Relaxed structures: Au2Ag7Ga2

Films of Au2Ag7Ga2 with (010) faces were cut to different thicknesses. Each has the bulk's composition, and bare surfaces. Indices refer to the conventional cell of the ordered crystal (C2/m). The in-plane lattice was held at the bulk's, and all atoms relaxed.

The (010) surface of Au2Ag7Ga2 (C2/m), 4.0 Å film, relaxed in r2SCAN:
11
Lattice="8.2763 0.0663 0 -0.4428 5.6926 0 0 0 16.8429" pbc="T T F"
Au 4.138 0.033 6.841
Ag 7.04 0.73 6.968
Ag 0.793 5.029 6.968
Ag 2.158 1.498 8.421
Ga 5.062 1.824 8.421
Ag -0.221 2.846 8.421
Ga 2.771 3.935 8.421
Ag 5.676 4.261 8.421
Ag 7.04 0.73 9.875
Ag 0.793 5.029 9.875
Au 4.138 0.033 10.002

The (010) surface of Au2Ag7Ga2 (C2/m), 4.0 Å film, relaxed in PBEsol:
11
Lattice="8.1025 0.0003 0 -0.4789 5.7043 0 0 0 16.8429" pbc="T T F"
Au 4.051 0 6.875
Ag 6.897 0.686 6.98
Ag 0.727 5.019 6.98
Ag 2.095 1.454 8.421
Ga 4.975 1.825 8.421
Ag -0.239 2.852 8.421
Ga 2.648 3.879 8.421
Ag 5.529 4.251 8.421
Ag 6.897 0.686 9.863
Ag 0.727 5.019 9.863
Au 4.051 0 9.968

The (010) surface of Au2Ag7Ga2 (C2/m), 8.0 Å film, relaxed in r2SCAN:
22
Lattice="8.2763 0.0663 0 -0.4428 5.6926 0 0 0 20.8493" pbc="T T F"
Au 4.138 0.033 6.798
Ag 7.06 0.681 7.008
Ag 0.774 5.078 7.008
Ag -0.221 2.846 8.347
Ag 2.246 1.49 8.401
Ga 5.097 1.768 8.367
Ga 2.736 3.991 8.367
Ag 5.588 4.269 8.401
Ag 7.047 0.746 9.954
Ag 0.787 5.013 9.954
Au 4.138 0.033 10.315
Au 3.917 2.879 10.535
Ag 1.008 2.166 10.896
Ag 6.825 3.593 10.896
Ag 5.809 1.423 12.448
Ag 2.024 4.336 12.448
Ag 0 0 12.502
Ga 2.958 1.145 12.483
Ga 4.876 4.614 12.483
Ag 0.995 2.232 13.842
Ag 6.838 3.527 13.842
Au 3.917 2.879 14.052

The (010) surface of Au2Ag7Ga2 (C2/m), 12.0 Å film, relaxed in r2SCAN:
33
Lattice="8.2763 0.0663 0 -0.4428 5.6926 0 0 0 24.8557" pbc="T T F"
Au 4.138 0.033 6.701
Ag 7.066 0.695 6.974
Ag 0.767 5.064 6.974
Ag 2.248 1.511 8.32
Ga 5.069 1.716 8.338
Ag -0.221 2.846 8.341
Ga 2.764 4.043 8.338
Ag 5.586 4.248 8.32
Ag 7.024 0.734 9.935
Ag 0.809 5.025 9.935
Au 4.138 0.033 10.336
Au 3.917 2.879 10.451
Ag 0.998 2.174 10.887
Ag 6.835 3.585 10.887
Ag 0 0 12.428
Ga 2.94 1.278 12.428
Ag 5.748 1.467 12.428
Ag 2.085 4.292 12.428
Ga 4.894 4.481 12.428
Ag 0.998 2.174 13.969
Ag 6.835 3.585 13.969
Au 3.917 2.879 14.405
Au 4.138 0.033 14.519
Ag 7.024 0.734 14.921
Ag 0.809 5.025 14.921
Ag 2.248 1.511 16.536
Ga 5.069 1.716 16.518
Ag -0.221 2.846 16.515
Ga 2.764 4.043 16.518
Ag 5.586 4.248 16.536
Ag 7.066 0.695 17.882
Ag 0.767 5.064 17.882
Au 4.138 0.033 18.154

The (010) surface of Au2Ag7Ga2 (C2/m), 12.0 Å film, relaxed in PBEsol:
33
Lattice="8.1025 0.0003 0 -0.4789 5.7043 0 0 0 24.8557" pbc="T T F"
Au 4.051 0 6.787
Ag 6.912 0.64 7.03
Ag 0.711 5.065 7.03
Ag 2.195 1.472 8.383
Ga 4.981 1.716 8.389
Ag -0.239 2.852 8.384
Ga 2.643 3.988 8.389
Ag 5.429 4.232 8.383
Ag 6.868 0.675 9.973
Ag 0.755 5.029 9.973
Au 4.051 0 10.337
Au 3.812 2.852 10.5
Ag 0.969 2.18 10.895
Ag 6.655 3.525 10.895
Ag 0 0 12.428
Ga 2.833 1.202 12.428
Ag 5.604 1.437 12.428
Ag 2.019 4.267 12.428
Ga 4.79 4.503 12.428
Ag 0.969 2.18 13.961
Ag 6.655 3.525 13.961
Au 3.812 2.852 14.355
Au 4.051 0 14.519
Ag 6.868 0.675 14.882
Ag 0.755 5.029 14.882
Ag 2.195 1.472 16.473
Ga 4.981 1.716 16.467
Ag -0.239 2.852 16.472
Ga 2.643 3.988 16.467
Ag 5.429 4.232 16.473
Ag 6.912 0.64 17.826
Ag 0.711 5.065 17.826
Au 4.051 0 18.068
